Monoclinic Cr4MoWS4Se8 from first principles

Cr4MoWS4Se8 was built from V2MoS2Se4 (P3m1) by replacing V by Cr, then replacing 50% of the Mo by W in an ordered pattern.

How was it computed?
rVV10: plane-wave DFT (our DFT code), gave the structure
r2SCAN+rVV10: meta-GGA DFT (VASP), at the rVV10 geometry

Computing times, on virtual CPUs of a shared AMD EPYC server
Method | k-points | One run
rVV10 (our DFT code) | 7×7×7 | 10 min on 16 CPUs
r2SCAN+rVV10 (VASP) | 7×7×7 | not given
TASK (VASP) | 7×7×7 | not given
One run is the wall time to compute the 18-atom cell from scratch, at fixed geometry with those k-points, plus any analysis of its bands, orbitals and charges, which differs between methods.

Bulk Cr4MoWS4Se8 was computed with parallel spins. At its relaxed geometry under rVV10, the lower of two antiparallel starts ends within 15 meV per magnetic atom, so the true order is left open. The geometry comes from the rVV10 functional, which tends to make lattice constants too large, by up to about 3%.

What does the calculation predict?
Property | Method and value
Spin moment per atom (μB) | r2SCAN+rVV10 gives 0.44

Local-orbital PBEsol in the program CP2K disagrees on the spin moment per atom, giving 0.00 μB. The hybrid HISS in our DFT code has no result, as its electronic state failed the program's own checks. The hybrid HSE06 in our DFT code has no result, as its electronic state failed the program's own checks.

Where are the atoms?
The crystal is monoclinic (Cm). Its primitive cell in extended XYZ format, in Å:
18
Lattice="-3.2413 0 0 0 5.628 -0.0032 1.6207 -2.8014 -19.5781" pbc="T T T"
S -1.621 -0.939 -8.376
S 0 1.882 -8.374
S -1.621 4.691 -5.235
S 0 1.884 -5.236
Cr 0 5.621 -0.004
Cr -1.621 2.807 -0.002
Cr -1.621 -0.921 -13.13
Cr 0 1.892 -13.131
Se -1.621 2.84 -14.721
Se 0 0.026 -14.719
Se -1.621 2.841 -11.544
Se 0 0.027 -11.542
Se -1.621 -0.942 -17.991
Se 0 1.872 -17.992
Se -1.621 4.671 -1.593
Se 0 1.857 -1.591
W -1.621 2.826 -6.805
Mo 0 -0.003 -6.804